Relaxed structures: KNbO3

In KNbO3, one K atom in 8 was replaced by Cs or Pb. All runs used one cell of 40 atoms, in which the atoms and the lattice relaxed.

KNbO3 (P4mm), relaxed in r2SCAN+SOC:
{"group": "P4mm", "cell": {"a": 3.975, "c": 4.107}, "sites": [["K", "1a", 0, 0, 0.999], ["Nb", "1b", 0.5, 0.5, 0.4818], ["O", "1b", 0.5, 0.5, 0.0325], ["O", "2c", 0, 0.5, 0.5258]]}

Cs substituting for K in KNbO3 (P4mm), 1 in 8, relaxed in r2SCAN:
{"group": "I4mm", "cell": {"a": 11.262, "c": 8.371}, "sites": [["Cs", "2a", 0, 0, 0.0011], ["K", "2a", 0, 0, 0.4965], ["K", "4b", 0, 0.5, 0.4977], ["K", "8c", 0.2491, 0.2491, 0.9976], ["Nb", "8d", 0, 0.2515, 0.7357], ["Nb", "8d", 0, 0.2516, 0.2411], ["O", "8c", 0.1267, 0.1267, 0.2671], ["O", "8c", 0.1272, 0.1272, 0.7558], ["O", "8d", 0, 0.2532, 0.5175], ["O", "8d", 0, 0.2554, 0.0224], ["O", "16e", 0.1238, 0.3753, 0.7647]]}

Cs substituting for K in KNbO3 (P4mm), 1 in 8, relaxed in PBEsol:
{"group": "I4mm", "cell": {"a": 11.25, "c": 8.235}, "sites": [["Cs", "2a", 0, 0, 0.0024], ["K", "2a", 0, 0, 0.4986], ["K", "4b", 0, 0.5, 0.4991], ["K", "8c", 0.2495, 0.2495, 0.9991], ["Nb", "8d", 0, 0.2515, 0.2428], ["Nb", "8d", 0, 0.2515, 0.7389], ["O", "8c", 0.1267, 0.1267, 0.2665], ["O", "8c", 0.1272, 0.1272, 0.7562], ["O", "8d", 0, 0.2531, 0.5151], ["O", "8d", 0, 0.2548, 0.0182], ["O", "16e", 0.1241, 0.3755, 0.7642]]}

Cs substituting for K in KNbO3 (P4mm), 1 in 8, relaxed in r2SCAN+SOC:
{"group": "I4mm", "cell": {"a": 11.261, "c": 8.37}, "sites": [["Cs", "2a", 0, 0, 0.0014], ["K", "2a", 0, 0, 0.4969], ["K", "4b", 0, 0.5, 0.4976], ["K", "8c", 0.2491, 0.2491, 0.9975], ["Nb", "8d", 0, 0.2515, 0.7357], ["Nb", "8d", 0, 0.2516, 0.2412], ["O", "8c", 0.1267, 0.1267, 0.2671], ["O", "8c", 0.1272, 0.1272, 0.7558], ["O", "8d", 0, 0.2532, 0.5174], ["O", "8d", 0, 0.2554, 0.0223], ["O", "16e", 0.1238, 0.3753, 0.7647]]}

Pb substituting for K in KNbO3 (P4mm), 1 in 8, relaxed in r2SCAN (doubtful: the k-mesh, or the interpolation on it, may be too coarse):
{"group": "I4mm", "cell": {"a": 11.323, "c": 8.01}, "sites": [["K", "2a", 0, 0, 0.5059], ["K", "4b", 0, 0.5, 0.0057], ["K", "8c", 0.2497, 0.2497, 0.5059], ["Nb", "8d", 0, 0.2499, 0.2553], ["Nb", "8d", 0, 0.2523, 0.7532], ["O", "8c", 0.1231, 0.1231, 0.7618], ["O", "8c", 0.1242, 0.1242, 0.2557], ["O", "8d", 0, 0.248, 0.0083], ["O", "8d", 0, 0.2495, 0.508], ["O", "16e", 0.1252, 0.3747, 0.7572], ["Pb", "2a", 0, 0, 0.9917]]}

Pb substituting for K in KNbO3 (P4mm), 1 in 8, relaxed in PBEsol (doubtful: the k-mesh, or the interpolation on it, may be too coarse):
{"group": "I4mm", "cell": {"a": 11.291, "c": 7.984}, "sites": [["K", "2a", 0, 0, 0.506], ["K", "4b", 0, 0.5, 0.0059], ["K", "8c", 0.2498, 0.2498, 0.5061], ["Nb", "8d", 0, 0.25, 0.2559], ["Nb", "8d", 0, 0.252, 0.7538], ["O", "8c", 0.1231, 0.1231, 0.7614], ["O", "8c", 0.1241, 0.1241, 0.2552], ["O", "8d", 0, 0.248, 0.0079], ["O", "8d", 0, 0.2495, 0.5076], ["O", "16e", 0.1252, 0.3747, 0.7571], ["Pb", "2a", 0, 0, 0.9935]]}

Pb substituting for K in KNbO3 (P4mm), 1 in 8, relaxed in r2SCAN+SOC (doubtful: the k-mesh, or the interpolation on it, may be too coarse):
{"group": "I4mm", "cell": {"a": 11.325, "c": 8.011}, "sites": [["K", "2a", 0, 0, 0.506], ["K", "4b", 0, 0.5, 0.0057], ["K", "8c", 0.2498, 0.2498, 0.5061], ["Nb", "8d", 0, 0.2494, 0.2553], ["Nb", "8d", 0, 0.2529, 0.7532], ["O", "8c", 0.1229, 0.1229, 0.7621], ["O", "8c", 0.1244, 0.1244, 0.2563], ["O", "8d", 0, 0.2483, 0.0085], ["O", "8d", 0, 0.2496, 0.5081], ["O", "16e", 0.1251, 0.3747, 0.7573], ["Pb", "2a", 0, 0, 0.9854]]}
